Relaxed structures: HfSSe

A uniaxial stress strained HfSSe along [1-100]. Positive strain is tensile. Indices refer to the conventional cell of the ordered crystal (P63mc). The atoms and the rest of the lattice relaxed, so that the only stress is the imposed one.

HfSSe (P63mc), relaxed in LDA (GPAW):
{"group": "P6_3mc", "cell": {"a": 3.616, "c": 11.853}, "sites": [["Hf", "2b", "1/3", "2/3", 0.0025], ["S", "2b", "1/3", "2/3", 0.6196], ["Se", "2a", 0, 0, 0.3661]]}

HfSSe (P63mc), -0.75% uniaxial strain along [1-100], relaxed in r2SCAN+rVV10 (VASP):
{"group": "Cmc2_1", "cell": {"a": 3.692, "b": 6.338, "c": 12.24}, "sites": [["Hf", "4a", 0, 0.1672, 0.0021], ["S", "4a", 0, 0.1669, 0.6154], ["Se", "4a", 0, 0.4989, 0.3706]]}

HfSSe (P63mc), -0.75% uniaxial strain along [1-100], relaxed in rev-vdW-DF2 (VASP):
{"group": "Cmc2_1", "cell": {"a": 3.681, "b": 6.319, "c": 12.175}, "sites": [["Hf", "4a", 0, 0.1673, 0.0024], ["S", "4a", 0, 0.167, 0.6176], ["Se", "4a", 0, 0.4989, 0.3681]]}

HfSSe (P63mc), -0.75% uniaxial strain along [1-100], relaxed in LDA (GPAW):
{"group": "Cmc2_1", "cell": {"a": 3.621, "b": 6.216, "c": 11.869}, "sites": [["Hf", "4a", 0, 0.1686, 0.0024], ["S", "4a", 0, 0.1658, 0.6198], ["Se", "4a", 0, 0.4976, 0.3658]]}

HfSSe (P63mc), +0.75% uniaxial strain along [1-100], relaxed in r2SCAN+rVV10 (VASP):
{"group": "Cmc2_1", "cell": {"a": 3.682, "b": 6.434, "c": 12.203}, "sites": [["Hf", "4a", 0, 0.3345, 0.9978], ["S", "4a", 0, 0.3329, 0.3851], ["Se", "4a", 0, 0.0017, 0.129]]}

HfSSe (P63mc), +0.75% uniaxial strain along [1-100], relaxed in rev-vdW-DF2 (VASP):
{"group": "Cmc2_1", "cell": {"a": 3.671, "b": 6.414, "c": 12.141}, "sites": [["Hf", "4a", 0, 0.3339, 0.9975], ["S", "4a", 0, 0.3336, 0.3829], ["Se", "4a", 0, 0.0011, 0.1315]]}

HfSSe (P63mc), +0.75% uniaxial strain along [1-100], relaxed in LDA (GPAW):
{"group": "Cmc2_1", "cell": {"a": 3.61, "b": 6.31, "c": 11.838}, "sites": [["Hf", "4a", 0, 0.3336, 0.9975], ["S", "4a", 0, 0.334, 0.3807], ["Se", "4a", 0, 0.0008, 0.1337]]}

HfSSe (P63mc), +1.5% uniaxial strain along [1-100], relaxed in r2SCAN+rVV10 (VASP):
{"group": "Cmc2_1", "cell": {"a": 3.677, "b": 6.482, "c": 12.183}, "sites": [["Hf", "4a", 0, 0.3355, 0.9978], ["S", "4a", 0, 0.3326, 0.3853], ["Se", "4a", 0, 0.0031, 0.1288]]}

HfSSe (P63mc), +1.5% uniaxial strain along [1-100], relaxed in rev-vdW-DF2 (VASP):
{"group": "Cmc2_1", "cell": {"a": 3.666, "b": 6.462, "c": 12.122}, "sites": [["Hf", "4a", 0, 0.3354, 0.9974], ["S", "4a", 0, 0.333, 0.3832], ["Se", "4a", 0, 0.0029, 0.1313]]}

HfSSe (P63mc), +1.5% uniaxial strain along [1-100], relaxed in LDA (GPAW):
{"group": "Cmc2_1", "cell": {"a": 3.606, "b": 6.357, "c": 11.821}, "sites": [["Hf", "4a", 0, 0.3349, 0.9974], ["S", "4a", 0, 0.3336, 0.381], ["Se", "4a", 0, 0.0025, 0.1335]]}

HfSSe (P63mc), +1.5% uniaxial strain along [1-100], other dimensions held, relaxed in r2SCAN+rVV10 (VASP):
{"group": "Cmc2_1", "cell": {"a": 3.687, "b": 6.482, "c": 12.225}, "sites": [["Hf", "4a", 0, 0.3354, 0.9978], ["S", "4a", 0, 0.3325, 0.3859], ["Se", "4a", 0, 0.0028, 0.1283]]}

HfSSe (P63mc), +1.5% uniaxial strain along [1-100], other dimensions held, relaxed in rev-vdW-DF2 (VASP):
{"group": "Cmc2_1", "cell": {"a": 3.676, "b": 6.462, "c": 12.159}, "sites": [["Hf", "4a", 0, 0.3349, 0.9974], ["S", "4a", 0, 0.3332, 0.3837], ["Se", "4a", 0, 0.0023, 0.1308]]}

HfSSe (P63mc), +1.5% uniaxial strain along [1-100], other dimensions held, relaxed in LDA (GPAW):
{"group": "Cmc2_1", "cell": {"a": 3.616, "b": 6.357, "c": 11.854}, "sites": [["Hf", "4a", 0, 0.3344, 0.9974], ["S", "4a", 0, 0.3338, 0.3815], ["Se", "4a", 0, 0.0019, 0.133]]}
